Tetragonal Ag9Au from first principles

Ag9Au was derived from Ag9Cu (P4/m) by replacing Cu by Au.

r2SCAN: meta-GGA DFT (VASP), gave the structure
PBEsol: plane-wave DFT (VASP), relaxed for itself
SevenNet-0: machine-learned potential, relaxed for itself

Computing times, on virtual CPUs of a shared AMD EPYC server
Method | k-points | One run
r2SCAN (VASP) | 5×5×8 | not given
r2SCAN (GPAW) | 5×5×8 | 16 min on 8 CPUs
PBEsol (VASP) | 5×5×8 | not given
MVS (VASP) | 5×5×8 | not given
r2SCAN+D4 (VASP) | 5×5×8 | not given
SevenNet-0 | n/a | under 1 s on 1 CPU
One run is the wall time to compute the 10-atom cell from scratch, at fixed geometry with those k-points, plus any analysis of its bands, orbitals and charges, which differs between methods.

The density of states is a broadened average over interpolated bands, and can be 20% or more from the value at the Fermi level itself.

The crystal is tetragonal (P4/m). Its primitive cell in extended XYZ format, in Å:
10
Lattice="0 0 6.5084 -6.5084 0 0 0 -4.0888 0" pbc="T T T"
Au 0 0 0
Ag -3.254 -2.044 3.254
Ag -2.6 0 1.305
Ag -3.908 0 5.203
Ag -1.305 0 3.908
Ag -5.203 0 2.6
Ag -4.551 -2.044 0.651
Ag -1.958 -2.044 5.857
Ag -0.651 -2.044 1.958
Ag -5.857 -2.044 4.551

Property | r2SCAN | PBEsol | SevenNet-0
Formation energy (eV/atom) | −0.026 | −0.020 | −0.016
Volume per atom (Å³) | 17.32 | 16.64 | 18.09
Bulk modulus (GPa) | n/a | n/a | 95
Density of states at E_F (states/eV per atom) | 0.26 | 0.26 | n/a

It has no band gap in r2SCAN, and the states at the Fermi level are mainly Ag d, Ag p and Ag s.

At 0 K, SevenNet-0 finds no imaginary vibration in a supercell of 80 atoms.